Relaxed structures: FeCo3Ni3

One point defect at a time was put into FeCo3Ni3: Co vacancy; Ni-on-Co antisite; Fe-on-Ni antisite. The perfect cell has 28 atoms. Its lattice was held, and the atoms relaxed.

A neutral Co vacancy in FeCo3Ni3 (P63/m), 28-atom cell, spin-polarized, relaxed in r2SCAN:
27
Lattice="6.5629 0 0 -3.2815 5.6837 0 0 0 8.053" pbc="T T T"
Ni 3.797 0.559 1.007
Ni 1.85 2.172 1.007
Ni 4.205 2.983 1.007
Fe -0.037 3.764 1.007
Co 2.369 4.662 1.007
Co -1.882 5.443 1.007
Co 5.189 0.272 3.024
Co 0.901 1.095 2.978
Fe 3.278 1.902 3.017
Ni -0.937 2.678 2.997
Ni 1.404 3.516 3.015
Co 3.755 4.372 3.025
Ni -0.46 5.151 3.013
Ni 3.751 0.517 5.033
Co -0.457 1.292 5.033
Ni 1.87 2.148 5.033
Ni 4.236 2.955 5.033
Fe -0.011 3.764 5.033
Co 2.36 4.594 5.033
Co -1.902 5.414 5.033
Co 5.189 0.272 7.042
Fe 3.278 1.902 7.049
Co 3.755 4.372 7.042
Co 0.901 1.095 7.088
Ni -0.937 2.678 7.07
Ni 1.404 3.516 7.051
Ni -0.46 5.151 7.053

A neutral Co vacancy in FeCo3Ni3 (P63/m), 28-atom cell, spin-polarized, relaxed in PBEsol:
27
Lattice="6.5197 0 0 -3.2599 5.6462 0 0 0 7.9736" pbc="T T T"
Ni 3.765 0.532 0.997
Ni 1.839 2.146 0.997
Ni 4.193 2.953 0.997
Fe -0.03 3.725 0.997
Co 2.358 4.619 0.997
Co -1.87 5.39 0.997
Co 5.167 0.264 2.986
Co 0.893 1.068 2.961
Fe 3.264 1.882 2.984
Ni -0.929 2.667 2.98
Ni 1.405 3.492 2.985
Co 3.726 4.331 2.985
Ni -0.466 5.119 2.988
Ni 3.734 0.532 4.984
Co -0.463 1.323 4.984
Ni 1.842 2.143 4.984
Ni 4.191 2.971 4.984
Fe -0.016 3.759 4.984
Co 2.332 4.589 4.984
Co -1.893 5.397 4.984
Co 5.167 0.264 6.981
Co 0.893 1.068 7.006
Fe 3.264 1.882 6.983
Ni -0.929 2.667 6.987
Ni 1.405 3.492 6.982
Co 3.726 4.331 6.982
Ni -0.466 5.119 6.979

A neutral Ni-on-Co antisite in FeCo3Ni3 (P63/m), 28-atom cell, spin-polarized, relaxed in r2SCAN:
28
Lattice="6.5629 0 0 -3.2815 5.6837 0 0 0 8.053" pbc="T T T"
Ni 3.756 0.538 1.007
Ni -0.483 1.358 1.007
Ni 1.855 2.164 1.007
Ni 4.212 2.985 1.007
Fe 0 3.798 1.007
Co 2.362 4.609 1.007
Co -1.902 5.432 1.007
Co 5.184 0.257 3.018
Co 0.921 1.073 3.026
Fe 3.28 1.894 3.023
Ni -0.943 2.7 3.013
Ni 1.409 3.514 3.022
Co 3.753 4.357 3.024
Ni -0.463 5.145 3.015
Ni 3.749 0.529 5.033
Co -0.467 1.321 5.033
Ni 1.877 2.167 5.033
Ni 4.232 2.97 5.033
Fe -0.001 3.783 5.033
Co 2.368 4.611 5.033
Co -1.898 5.422 5.033
Co 5.184 0.257 7.048
Co 0.921 1.073 7.041
Fe 3.28 1.894 7.043
Ni 1.409 3.514 7.044
Co 3.753 4.357 7.042
Ni -0.943 2.7 7.053
Ni -0.463 5.145 7.051

A neutral Ni-on-Co antisite in FeCo3Ni3 (P63/m), 28-atom cell, spin-polarized, relaxed in PBEsol:
28
Lattice="6.5197 0 0 -3.2599 5.6462 0 0 0 7.9736" pbc="T T T"
Ni 3.737 0.529 0.997
Ni -0.471 1.346 0.997
Ni 1.841 2.146 0.997
Ni 4.186 2.973 0.997
Fe -0.006 3.771 0.997
Co 2.338 4.578 0.997
Co -1.873 5.384 0.997
Co 5.149 0.259 2.993
Co 0.919 1.063 2.995
Fe 3.258 1.883 2.991
Ni -0.935 2.673 2.99
Ni 1.409 3.495 2.993
Co 3.723 4.325 2.988
Ni -0.47 5.117 2.991
Ni 3.735 0.525 4.984
Co -0.46 1.32 4.984
Ni 1.852 2.147 4.984
Ni 4.198 2.969 4.984
Fe -0.003 3.761 4.984
Co 2.343 4.583 4.984
Co -1.884 5.385 4.984
Co 5.149 0.259 6.974
Co 0.919 1.063 6.972
Fe 3.258 1.883 6.976
Ni -0.935 2.673 6.977
Ni 1.409 3.495 6.974
Co 3.723 4.325 6.979
Ni -0.47 5.117 6.976

A neutral Fe-on-Ni antisite in FeCo3Ni3 (P63/m), 28-atom cell, spin-polarized, relaxed in r2SCAN:
28
Lattice="6.5629 0 0 -3.2815 5.6837 0 0 0 8.053" pbc="T T T"
Ni 3.723 0.562 1.007
Co -0.501 1.336 1.007
Fe 1.823 2.167 1.007
Ni 4.191 2.977 1.007
Fe -0.039 3.83 1.007
Co 2.353 4.637 1.007
Co -1.906 5.404 1.007
Co 5.188 0.249 3.017
Ni -0.934 2.707 3.01
Ni 1.415 3.507 3.019
Co 3.746 4.349 3.018
Ni -0.464 5.15 3.025
Co 0.931 1.061 3.052
Fe 3.316 1.88 3.072
Ni 3.749 0.53 5.033
Co -0.472 1.333 5.033
Ni 1.882 2.182 5.033
Ni 4.244 2.974 5.033
Fe 0.005 3.795 5.033
Co 2.384 4.621 5.033
Co -1.892 5.416 5.033
Co 5.188 0.249 7.049
Co 0.931 1.061 7.015
Fe 3.316 1.88 6.995
Ni 1.415 3.507 7.047
Co 3.746 4.349 7.048
Ni -0.464 5.15 7.041
Ni -0.934 2.707 7.056

A neutral Fe-on-Ni antisite in FeCo3Ni3 (P63/m), 28-atom cell, spin-polarized, relaxed in PBEsol:
28
Lattice="6.5197 0 0 -3.2599 5.6462 0 0 0 7.9736" pbc="T T T"
Ni 3.725 0.535 0.997
Co -0.479 1.326 0.997
Fe 1.852 2.13 0.997
Ni 4.182 2.957 0.997
Fe -0.013 3.773 0.997
Co 2.338 4.581 0.997
Co -1.886 5.366 0.997
Co 5.148 0.26 2.988
Co 0.923 1.06 2.994
Fe 3.268 1.88 3.016
Ni -0.932 2.682 2.986
Ni 1.41 3.503 2.992
Co 3.72 4.321 2.989
Ni -0.473 5.124 2.995
Ni 3.735 0.527 4.984
Co -0.465 1.327 4.984
Ni 1.851 2.155 4.984
Ni 4.201 2.97 4.984
Fe -0.001 3.769 4.984
Co 2.352 4.594 4.984
Co -1.884 5.381 4.984
Co 5.148 0.26 6.979
Co 0.923 1.06 6.973
Fe 3.268 1.88 6.951
Ni -0.932 2.682 6.981
Ni 1.41 3.503 6.975
Co 3.72 4.321 6.978
Ni -0.473 5.124 6.972
